Trigonal CsAlAsH from first principles

This crystal was modelled from CsGaBiH (P3m1) by replacing Ga by Al, then replacing Bi by As.

Our DFT code relaxed the cell in HSE06, with our DFT code's soft PAW datasets, plane waves to 420 eV, Gaussian smearing of 0.02 eV. That geometry also served for RPA@r2SCAN (VASP). A copy was also relaxed with r2SCAN (our DFT code).

Computing times, on virtual CPUs of a shared AMD EPYC server
Method | k-points | One run
HSE06 (our DFT code) | 7×7×4 | 35 s on 2 CPUs
HSE06 (VASP) | 4×4×3 | not given
r2SCAN (our DFT code) | 7×7×4 | 22 s on 1 CPU
TPSS (VASP) | 7×7×4 | not given
HISS (our DFT code) | 4×4×3 | 30 s on 1 CPU
RPA@r2SCAN (VASP) | n/a | not given
One run is the wall time to compute the 4-atom cell from scratch, at fixed geometry with those k-points, plus any analysis of its bands, orbitals and charges, which differs between methods. Semilocal runs correct the energies, forces and stresses of HSE06 (VASP) and HISS (our DFT code) for a coarse k-mesh, and a single run's time leaves them out. The RPA's time for a cell covers about twenty starts of its program, on the primitive cell and several k-meshes, which count as one run.

The RPA's numerical error is about 5 meV per atom in a crystal with a clear gap and 15 in one without, or at times three times that, so it doesn't resolve smaller differences.

The crystal is trigonal (P3m1). Its primitive cell in JSON:
{"lattice_angstrom": [[4.1449, 0.0, 0.0], [-2.0725, 3.5896, 0.0], [0.0, 0.0, 6.6796]], "species": ["H", "Al", "Cs", "As"], "fractional": [[0.3333, 0.6667, 0.1801], [0.3333, 0.6667, 0.4265], [0.0, 0.0, 0.9592], [0.6667, 0.3333, 0.5376]]}

Cs has 3 H at 2.81 Å; Al has 3 As at 2.51 and 1 H at 1.65 Å.

At 0 K, PBEsol in the program GPAW finds no imaginary vibration at the zone centre.

Property | Method and value
Band gap (eV) | HSE06 gives 2.69, r2SCAN gives 2.40
Formation energy (eV/atom) | HSE06 gives −0.517, r2SCAN gives −0.575, RPA@r2SCAN gives −0.596
Volume per atom (Å³) | HSE06 gives 24.85, r2SCAN gives 24.79

In HSE06 the gap is direct. The cohesive energies that follow leave out zero-point motion and spin-orbit coupling. Auxiliary-field quantum Monte Carlo (AFQMC, in our DFT code with VASP) gives a cohesive energy of 2.98 ± 0.05 eV/atom at the HSE06 geometry, while PBEsol gives 3.02, r2SCAN gives 2.94, Hartree-Fock gives 1.80 and the RPA on Hartree-Fock's orbitals gives 2.72.